Relaxed structures: SiSn

Biaxial strain was applied to SiSn in the (0001) plane. Positive strain is tensile. The atoms and the rest of the lattice relaxed, so that the only stress is the imposed one.

SiSn (P-6m2), relaxed in TPSS (VASP):
{"group": "P-6m2", "cell": {"a": 4.262, "c": 7.025}, "sites": [["Si", "2g", 0, 0, 0.1689], ["Sn", "2h", "1/3", "2/3", 0.2967]]}

SiSn (P-6m2), relaxed in PBE+D3(BJ) (CP2K):
{"group": "P-6m2", "cell": {"a": 4.244, "c": 7.006}, "sites": [["Si", "2g", 0, 0, 0.1688], ["Sn", "2h", "1/3", "2/3", 0.2968]]}

SiSn (P-6m2), -0.8% biaxial strain in the (0001) plane, relaxed in r2SCAN (VASP):
{"group": "P-6m2", "cell": {"a": 4.198, "c": 7.013}, "sites": [["Si", "2g", 0, 0, 0.1687], ["Sn", "2h", "1/3", "2/3", 0.2978]]}

SiSn (P-6m2), -0.8% biaxial strain in the (0001) plane, relaxed in PBEsol (Quantum ESPRESSO):
{"group": "P-6m2", "cell": {"a": 4.187, "c": 6.987}, "sites": [["Si", "2g", 0, 0, 0.169], ["Sn", "2h", "1/3", "2/3", 0.298]]}

SiSn (P-6m2), -0.8% biaxial strain in the (0001) plane, relaxed in LDA (GPAW):
{"group": "P-6m2", "cell": {"a": 4.15, "c": 6.923}, "sites": [["Si", "2g", 0, 0, 0.1698], ["Sn", "2h", "1/3", "2/3", 0.2986]]}

SiSn (P-6m2), -0.8% biaxial strain in the (0001) plane, relaxed in TPSS (VASP):
{"group": "P-6m2", "cell": {"a": 4.228, "c": 7.044}, "sites": [["Si", "2g", 0, 0, 0.1682], ["Sn", "2h", "1/3", "2/3", 0.2976]]}

SiSn (P-6m2), -0.8% biaxial strain in the (0001) plane, relaxed in PBE+D3(BJ) (CP2K):
{"group": "P-6m2", "cell": {"a": 4.21, "c": 7.023}, "sites": [["Si", "2g", 0, 0, 0.1681], ["Sn", "2h", "1/3", "2/3", 0.2975]]}

SiSn (P-6m2), -1.6% biaxial strain in the (0001) plane, relaxed in r2SCAN (VASP):
{"group": "P-6m2", "cell": {"a": 4.164, "c": 7.032}, "sites": [["Si", "2g", 0, 0, 0.168], ["Sn", "2h", "1/3", "2/3", 0.2987]]}

SiSn (P-6m2), -1.6% biaxial strain in the (0001) plane, relaxed in PBEsol (Quantum ESPRESSO):
{"group": "P-6m2", "cell": {"a": 4.153, "c": 7.008}, "sites": [["Si", "2g", 0, 0, 0.1682], ["Sn", "2h", "1/3", "2/3", 0.2989]]}

SiSn (P-6m2), -1.6% biaxial strain in the (0001) plane, relaxed in LDA (GPAW):
{"group": "P-6m2", "cell": {"a": 4.117, "c": 6.945}, "sites": [["Si", "2g", 0, 0, 0.169], ["Sn", "2h", "1/3", "2/3", 0.2996]]}

SiSn (P-6m2), -1.6% biaxial strain in the (0001) plane, relaxed in TPSS (VASP):
{"group": "P-6m2", "cell": {"a": 4.194, "c": 7.065}, "sites": [["Si", "2g", 0, 0, 0.1675], ["Sn", "2h", "1/3", "2/3", 0.2984]]}

SiSn (P-6m2), -1.6% biaxial strain in the (0001) plane, relaxed in PBE+D3(BJ) (CP2K):
{"group": "P-6m2", "cell": {"a": 4.176, "c": 7.04}, "sites": [["Si", "2g", 0, 0, 0.1674], ["Sn", "2h", "1/3", "2/3", 0.2983]]}

SiSn (P-6m2), -2.4% biaxial strain in the (0001) plane, relaxed in r2SCAN (VASP):
{"group": "P-6m2", "cell": {"a": 4.13, "c": 7.052}, "sites": [["Si", "2g", 0, 0, 0.1672], ["Sn", "2h", "1/3", "2/3", 0.2995]]}

SiSn (P-6m2), -2.4% biaxial strain in the (0001) plane, relaxed in PBEsol (Quantum ESPRESSO):
{"group": "P-6m2", "cell": {"a": 4.12, "c": 7.035}, "sites": [["Si", "2g", 0, 0, 0.1672], ["Sn", "2h", "1/3", "2/3", 0.2999]]}

SiSn (P-6m2), -2.4% biaxial strain in the (0001) plane, relaxed in LDA (GPAW):
{"group": "P-6m2", "cell": {"a": 4.083, "c": 6.972}, "sites": [["Si", "2g", 0, 0, 0.168], ["Sn", "2h", "1/3", "2/3", 0.3006]]}

SiSn (P-6m2), -2.4% biaxial strain in the (0001) plane, relaxed in TPSS (VASP):
{"group": "P-6m2", "cell": {"a": 4.16, "c": 7.087}, "sites": [["Si", "2g", 0, 0, 0.1667], ["Sn", "2h", "1/3", "2/3", 0.2993]]}

SiSn (P-6m2), -2.4% biaxial strain in the (0001) plane, relaxed in PBE+D3(BJ) (CP2K):
{"group": "P-6m2", "cell": {"a": 4.142, "c": 7.06}, "sites": [["Si", "2g", 0, 0, 0.1666], ["Sn", "2h", "1/3", "2/3", 0.2991]]}

SiSn (P-6m2), -2.4% biaxial strain in the (0001) plane, other dimensions held, relaxed in r2SCAN (VASP):
{"group": "P-6m2", "cell": {"a": 4.13, "c": 6.995}, "sites": [["Si", "2g", 0, 0, 0.1678], ["Sn", "2h", "1/3", "2/3", 0.2992]]}

SiSn (P-6m2), -2.4% biaxial strain in the (0001) plane, other dimensions held, relaxed in PBEsol (Quantum ESPRESSO):
{"group": "P-6m2", "cell": {"a": 4.12, "c": 6.966}, "sites": [["Si", "2g", 0, 0, 0.1681], ["Sn", "2h", "1/3", "2/3", 0.2994]]}

SiSn (P-6m2), -2.4% biaxial strain in the (0001) plane, other dimensions held, relaxed in LDA (GPAW):
{"group": "P-6m2", "cell": {"a": 4.083, "c": 6.901}, "sites": [["Si", "2g", 0, 0, 0.1689], ["Sn", "2h", "1/3", "2/3", 0.3001]]}

SiSn (P-6m2), -2.4% biaxial strain in the (0001) plane, other dimensions held, relaxed in TPSS (VASP):
{"group": "P-6m2", "cell": {"a": 4.16, "c": 7.025}, "sites": [["Si", "2g", 0, 0, 0.1674], ["Sn", "2h", "1/3", "2/3", 0.299]]}

SiSn (P-6m2), -2.4% biaxial strain in the (0001) plane, other dimensions held, relaxed in PBE+D3(BJ) (CP2K):
{"group": "P-6m2", "cell": {"a": 4.142, "c": 7.006}, "sites": [["Si", "2g", 0, 0, 0.1672], ["Sn", "2h", "1/3", "2/3", 0.2988]]}
